Relaxed structures: Mg4La2PtAg

In Mg4La2PtAg, every Ag atom was replaced by Li, Zn or Cd. Each began in the structure of Mg4La2PtAg, and the atoms and the lattice relaxed within its symmetry.

Mg4La2PtAg (Amm2), relaxed in PBEsol (our DFT code):
{"group": "Amm2", "cell": {"a": 8.245, "b": 4.393, "c": 10.424}, "sites": [["Ag", "2b", 0.5, 0, 0.8324], ["La", "2a", 0, 0, 0.0004], ["La", "2b", 0.5, 0, 0.1202], ["Mg", "4c", 0.189, 0, 0.7128], ["Mg", "4c", 0.2979, 0, 0.4102], ["Pt", "2a", 0, 0, 0.286]]}

Mg4La2PtAg (Amm2), relaxed in N12 (VASP):
{"group": "Amm2", "cell": {"a": 8.324, "b": 4.385, "c": 10.511}, "sites": [["Ag", "2b", 0.5, 0, 0.8334], ["La", "2a", 0, 0, 0.9994], ["La", "2b", 0.5, 0, 0.1214], ["Mg", "4c", 0.1887, 0, 0.7135], ["Mg", "4c", 0.2968, 0, 0.4086], ["Pt", "2a", 0, 0, 0.2865]]}

Mg4La2PtAg (Amm2), relaxed in LDA (VASP):
{"group": "Amm2", "cell": {"a": 8.121, "b": 4.358, "c": 10.319}, "sites": [["Ag", "2b", 0.5, 0, 0.8331], ["La", "2a", 0, 0, 0.0002], ["La", "2b", 0.5, 0, 0.1206], ["Mg", "4c", 0.1896, 0, 0.7127], ["Mg", "4c", 0.2986, 0, 0.4103], ["Pt", "2a", 0, 0, 0.2851]]}

Mg4La2PtAg (Amm2), relaxed in r2SCAN+SOC (our DFT code):
{"group": "Amm2", "cell": {"a": 8.3, "b": 4.45, "c": 10.533}, "sites": [["Ag", "2b", 0.5, 0, 0.8318], ["La", "2a", 0, 0, 0.0021], ["La", "2b", 0.5, 0, 0.1187], ["Mg", "4c", 0.1874, 0, 0.7155], ["Mg", "4c", 0.2968, 0, 0.4079], ["Pt", "2a", 0, 0, 0.2857]]}

Mg4La2PtAg (Amm2), relaxed in HSE06 (our DFT code):
{"group": "Amm2", "cell": {"a": 8.365, "b": 4.465, "c": 10.483}, "sites": [["Ag", "2b", 0.5, 0, 0.8313], ["La", "2a", 0, 0, 0.0022], ["La", "2b", 0.5, 0, 0.1187], ["Mg", "4c", 0.1872, 0, 0.7145], ["Mg", "4c", 0.2955, 0, 0.4089], ["Pt", "2a", 0, 0, 0.286]]}

Mg4La2PtAg (Amm2), relaxed in AM05 (SIESTA):
{"group": "Amm2", "cell": {"a": 8.171, "b": 4.41, "c": 10.46}, "sites": [["Ag", "2b", 0.5, 0, 0.8324], ["La", "2a", 0, 0, 0.9995], ["La", "2b", 0.5, 0, 0.1209], ["Mg", "4c", 0.1889, 0, 0.7119], ["Mg", "4c", 0.2991, 0, 0.411], ["Pt", "2a", 0, 0, 0.2865]]}

Mg4La2PtLi (Amm2), relaxed in PBEsol (our DFT code):
{"group": "Amm2", "cell": {"a": 8.318, "b": 4.392, "c": 10.436}, "sites": [["La", "2a", 0, 0, 0.9992], ["La", "2b", 0.5, 0, 0.1177], ["Li", "2b", 0.5, 0, 0.8346], ["Mg", "4c", 0.187, 0, 0.7125], ["Mg", "4c", 0.2953, 0, 0.4116], ["Pt", "2a", 0, 0, 0.2854]]}

Mg4La2PtLi (Amm2), relaxed in r2SCAN+SOC (our DFT code):
{"group": "Amm2", "cell": {"a": 8.386, "b": 4.46, "c": 10.524}, "sites": [["La", "2a", 0, 0, 0.0013], ["La", "2b", 0.5, 0, 0.1155], ["Li", "2b", 0.5, 0, 0.8337], ["Mg", "4c", 0.1849, 0, 0.7153], ["Mg", "4c", 0.2937, 0, 0.4093], ["Pt", "2a", 0, 0, 0.2853]]}

Mg4La2PtLi (Amm2), relaxed in AM05 (SIESTA):
{"group": "Amm2", "cell": {"a": 8.257, "b": 4.417, "c": 10.472}, "sites": [["La", "2a", 0, 0, 0.999], ["La", "2b", 0.5, 0, 0.118], ["Li", "2b", 0.5, 0, 0.8345], ["Mg", "4c", 0.1867, 0, 0.7116], ["Mg", "4c", 0.296, 0, 0.4119], ["Pt", "2a", 0, 0, 0.2864]]}

Mg4La2PtZn (Amm2), relaxed in PBEsol (our DFT code):
{"group": "Amm2", "cell": {"a": 8.07, "b": 4.458, "c": 10.348}, "sites": [["La", "2a", 0, 0, 0.0009], ["La", "2b", 0.5, 0, 0.1216], ["Mg", "4c", 0.1902, 0, 0.7129], ["Mg", "4c", 0.3022, 0, 0.411], ["Pt", "2a", 0, 0, 0.2847], ["Zn", "2b", 0.5, 0, 0.8301]]}

Mg4La2PtZn (Amm2), relaxed in r2SCAN+SOC (our DFT code):
{"group": "Amm2", "cell": {"a": 8.093, "b": 4.517, "c": 10.488}, "sites": [["La", "2a", 0, 0, 0.0028], ["La", "2b", 0.5, 0, 0.1203], ["Mg", "4c", 0.189, 0, 0.7159], ["Mg", "4c", 0.3017, 0, 0.4085], ["Pt", "2a", 0, 0, 0.2834], ["Zn", "2b", 0.5, 0, 0.8297]]}

Mg4La2PtZn (Amm2), relaxed in AM05 (SIESTA):
{"group": "Amm2", "cell": {"a": 8.013, "b": 4.447, "c": 10.402}, "sites": [["La", "2a", 0, 0, 0.9998], ["La", "2b", 0.5, 0, 0.1225], ["Mg", "4c", 0.1904, 0, 0.7119], ["Mg", "4c", 0.3036, 0, 0.4115], ["Pt", "2a", 0, 0, 0.2851], ["Zn", "2b", 0.5, 0, 0.8309]]}

Mg4La2PtCd (Amm2), relaxed in PBEsol (our DFT code):
{"group": "Amm2", "cell": {"a": 8.1, "b": 4.559, "c": 10.509}, "sites": [["Cd", "2b", 0.5, 0, 0.8331], ["La", "2a", 0, 0, 0.0003], ["La", "2b", 0.5, 0, 0.1243], ["Mg", "4c", 0.1841, 0, 0.7103], ["Mg", "4c", 0.2943, 0, 0.4128], ["Pt", "2a", 0, 0, 0.2811]]}

Mg4La2PtCd (Amm2), relaxed in N12 (VASP):
{"group": "Amm2", "cell": {"a": 8.149, "b": 4.561, "c": 10.594}, "sites": [["Cd", "2b", 0.5, 0, 0.834], ["La", "2a", 0, 0, 0.9991], ["La", "2b", 0.5, 0, 0.1251], ["Mg", "4c", 0.1844, 0, 0.711], ["Mg", "4c", 0.2944, 0, 0.4113], ["Pt", "2a", 0, 0, 0.2822]]}

Mg4La2PtCd (Amm2), relaxed in LDA (VASP):
{"group": "Amm2", "cell": {"a": 7.974, "b": 4.517, "c": 10.416}, "sites": [["Cd", "2b", 0.5, 0, 0.8343], ["La", "2a", 0, 0, 0.9996], ["La", "2b", 0.5, 0, 0.1251], ["Mg", "4c", 0.1848, 0, 0.71], ["Mg", "4c", 0.2949, 0, 0.4129], ["Pt", "2a", 0, 0, 0.2801]]}

Mg4La2PtCd (Amm2), relaxed in r2SCAN+SOC (our DFT code):
{"group": "Amm2", "cell": {"a": 8.144, "b": 4.617, "c": 10.64}, "sites": [["Cd", "2b", 0.5, 0, 0.8325], ["La", "2a", 0, 0, 0.0028], ["La", "2b", 0.5, 0, 0.123], ["Mg", "4c", 0.1828, 0, 0.7134], ["Mg", "4c", 0.2933, 0, 0.41], ["Pt", "2a", 0, 0, 0.28]]}

Mg4La2PtCd (Amm2), relaxed in HSE06 (our DFT code):
{"group": "Amm2", "cell": {"a": 8.18, "b": 4.632, "c": 10.621}, "sites": [["Cd", "2b", 0.5, 0, 0.8328], ["La", "2a", 0, 0, 0.0024], ["La", "2b", 0.5, 0, 0.1236], ["Mg", "4c", 0.1824, 0, 0.7123], ["Mg", "4c", 0.2925, 0, 0.4108], ["Pt", "2a", 0, 0, 0.28]]}

Mg4La2PtCd (Amm2), relaxed in AM05 (SIESTA):
{"group": "Amm2", "cell": {"a": 8.029, "b": 4.556, "c": 10.565}, "sites": [["Cd", "2b", 0.5, 0, 0.8345], ["La", "2a", 0, 0, 0.9988], ["La", "2b", 0.5, 0, 0.1253], ["Mg", "4c", 0.1848, 0, 0.7093], ["Mg", "4c", 0.2957, 0, 0.4133], ["Pt", "2a", 0, 0, 0.2811]]}
